Crystal record: NbTaW2Mo4 (R-3m)

NbTaW2Mo4 was derived from TiTaW2Mo4 (R-3m; itself made from TiWMo2 by substitution) by replacing Ti by Nb.

We optimised the atoms and lattice with plane-wave PBEsol in VASP, keeping the symmetry. For comparison we relaxed it with the machine-learned potential PET-OMat-S.

Computing times, on virtual CPUs of a shared server
Method | k-points | One run
PBEsol (VASP) | 9×9×9 | 3.5 min on 2 CPUs
SCAN (VASP) | 9×9×9 | 3.6 min on 8 CPUs
PET-OMat-S | n/a | under 1 s on 1 CPU
One run is the wall time to compute the 8-atom cell from scratch, at fixed geometry with those k-points, plus any analysis of its bands, orbitals and charges, which differs between methods.

The density of states is a broadened average over interpolated bands, and can be 20% or more from the value at the Fermi level itself.

The crystal is trigonal (R-3m). Its primitive cell in extended XYZ format, in Å:
8
Lattice="2.2398 -3.8794 0 2.2398 3.8794 0 -2.2398 1.2931 7.3145" pbc="T T T"
Nb 0 2.586 3.657
Mo 2.24 1.293 4.567
Mo 0 0 2.748
Mo 2.24 -1.293 0.92
Mo 0 2.586 6.395
Ta 0 0 0
W 0 0 5.493
W 2.24 1.293 1.821

At 0 K, PET-OMat-S finds no imaginary vibration in a supercell of 64 atoms.

Formation energy (eV/atom): PBEsol gives −0.125, PET-OMat-S gives −0.114
Volume per atom (Å³): PBEsol gives 15.89, PET-OMat-S gives 16.39
Bulk modulus (GPa): PET-OMat-S gives 247
Density of states at E_F (states/eV per atom): PBEsol gives 0.45

It has no band gap in PBEsol.